Computed properties of MgCr4Se8 (R3m)

MgCr4Se8 was built from MgCr4S8 (R3m) by replacing S by Se.

Structure relaxed by PBE in the program VASP. Also run on that structure: r2SCAN (VASP) and LDA (GPAW).

Computing times, on virtual CPUs of a shared server
Method | k-points | One run
PBE (VASP) | 6×6×6 | not given
LDA (GPAW) | 6×6×6 | 5.9 min on 6 CPUs
r2SCAN (VASP) | 6×6×6 | not given
HSE06 (VASP) | 3×3×3 | not given
One run is the wall time to compute the 13-atom cell from scratch, at fixed geometry with those k-points, plus any analysis of its bands, orbitals and charges, which differs between methods.

The density of states is a broadened average over interpolated bands, and can be 20% or more from the value at the Fermi level itself. Bulk MgCr4Se8 was computed with parallel spins. At its relaxed geometry under PBE, one antiparallel start ends about 95 meV per magnetic atom higher, and no other order was tried.

Formation energy (eV/atom): PBE gives −0.573
Spin moment per atom (μB): PBE gives 0.78, r2SCAN gives 0.78, LDA gives 0.78
Volume per atom (Å³): PBE gives 21.45
Density of states within 0.4 eV of E_F (states/eV per atom): PBE gives 0.42, r2SCAN gives 0.36, LDA gives 0.46

It has no band gap in PBE, and the states at the Fermi level are mainly Cr d and Se p.

The machine-learned potential MACE-MPA-0 relaxes the crystal into a higher symmetry, or very nearly so.

The crystal is trigonal (R3m). Its primitive cell in POSCAR format:
MgCr4Se8
1.0
3.6418 -2.1026 6.068
0 4.2052 6.068
-3.6418 -2.1026 6.068
Mg Se Cr
1 8 4
Direct
0.0009 0.0009 0.0009
0.2585 0.7322 0.2585
0.7322 0.2585 0.2585
0.2585 0.2585 0.7322
0.2515 0.2515 0.2515
0.2689 0.7446 0.7446
0.7446 0.2689 0.7446
0.7371 0.7371 0.7371
0.7446 0.7446 0.2689
0.0116 0.4937 0.4937
0.4937 0.0116 0.4937
0.5021 0.5021 0.5021
0.4937 0.4937 0.0116